Relaxed structures: Co2NiCu

Biaxial strain was applied to Co2NiCu in the (001) plane. Positive strain is tensile. Indices refer to the conventional cell of the ordered crystal (Pmm2). On the hexagonal axes of the simpler crystal in which Ni and Cu aren't told apart, (001) is of the type {10-10}. The atoms and the rest of the lattice relaxed, so that the only stress is the imposed one.

Co2NiCu (Pmm2), -1.2% biaxial strain in the (001) plane, spin-polarized, relaxed in PBEsol (VASP):
{"group": "Pmm2", "cell": {"a": 2.431, "b": 4.011, "c": 4.3}, "sites": [["Co", "1a", 0, 0, 0.6665], ["Co", "1c", 0.5, 0, 0.1609], ["Cu", "1b", 0, 0.5, 0.3368], ["Ni", "1d", 0.5, 0.5, 0.8358]]}

Co2NiCu (Pmm2), -1.2% biaxial strain in the (001) plane, spin-polarized, relaxed in r2SCAN (VASP):
{"group": "Pmm2", "cell": {"a": 2.443, "b": 4.071, "c": 4.323}, "sites": [["Co", "1a", 0, 0, 0.6666], ["Co", "1c", 0.5, 0, 0.1601], ["Cu", "1b", 0, 0.5, 0.3367], ["Ni", "1d", 0.5, 0.5, 0.8366]]}

Co2NiCu (Pmm2), -2.4% biaxial strain in the (001) plane, spin-polarized, relaxed in PBEsol (VASP):
{"group": "Pmm2", "cell": {"a": 2.402, "b": 3.962, "c": 4.35}, "sites": [["Co", "1a", 0, 0, 0.664], ["Co", "1c", 0.5, 0, 0.1576], ["Cu", "1b", 0, 0.5, 0.3398], ["Ni", "1d", 0.5, 0.5, 0.8386]]}

Co2NiCu (Pmm2), -2.4% biaxial strain in the (001) plane, spin-polarized, relaxed in r2SCAN (VASP):
{"group": "Pmm2", "cell": {"a": 2.413, "b": 4.022, "c": 4.372}, "sites": [["Co", "1a", 0, 0, 0.6636], ["Co", "1c", 0.5, 0, 0.1568], ["Cu", "1b", 0, 0.5, 0.3398], ["Ni", "1d", 0.5, 0.5, 0.8399]]}

Co2NiCu (Pmm2), -3.6% biaxial strain in the (001) plane, spin-polarized, relaxed in PBEsol (VASP):
{"group": "Pmm2", "cell": {"a": 2.372, "b": 3.913, "c": 4.407}, "sites": [["Co", "1a", 0, 0, 0.6618], ["Co", "1c", 0.5, 0, 0.1545], ["Cu", "1b", 0, 0.5, 0.3426], ["Ni", "1d", 0.5, 0.5, 0.8412]]}

Co2NiCu (Pmm2), -3.6% biaxial strain in the (001) plane, spin-polarized, relaxed in r2SCAN (VASP):
{"group": "Pmm2", "cell": {"a": 2.383, "b": 3.972, "c": 4.429}, "sites": [["Co", "1a", 0, 0, 0.6607], ["Co", "1c", 0.5, 0, 0.1535], ["Cu", "1b", 0, 0.5, 0.3428], ["Ni", "1d", 0.5, 0.5, 0.8429]]}

Co2NiCu (Pmm2), -3.6% biaxial strain in the (001) plane, other dimensions held, spin-polarized, relaxed in PBEsol (VASP):
{"group": "Pmm2", "cell": {"a": 2.372, "b": 3.913, "c": 4.254}, "sites": [["Co", "1a", 0, 0, 0.6645], ["Co", "1c", 0.5, 0, 0.1594], ["Cu", "1b", 0, 0.5, 0.3386], ["Ni", "1d", 0.5, 0.5, 0.8375]]}

Co2NiCu (Pmm2), -3.6% biaxial strain in the (001) plane, other dimensions held, spin-polarized, relaxed in r2SCAN (VASP):
{"group": "Pmm2", "cell": {"a": 2.383, "b": 3.972, "c": 4.278}, "sites": [["Co", "1a", 0, 0, 0.6638], ["Co", "1c", 0.5, 0, 0.1585], ["Cu", "1b", 0, 0.5, 0.339], ["Ni", "1d", 0.5, 0.5, 0.8386]]}
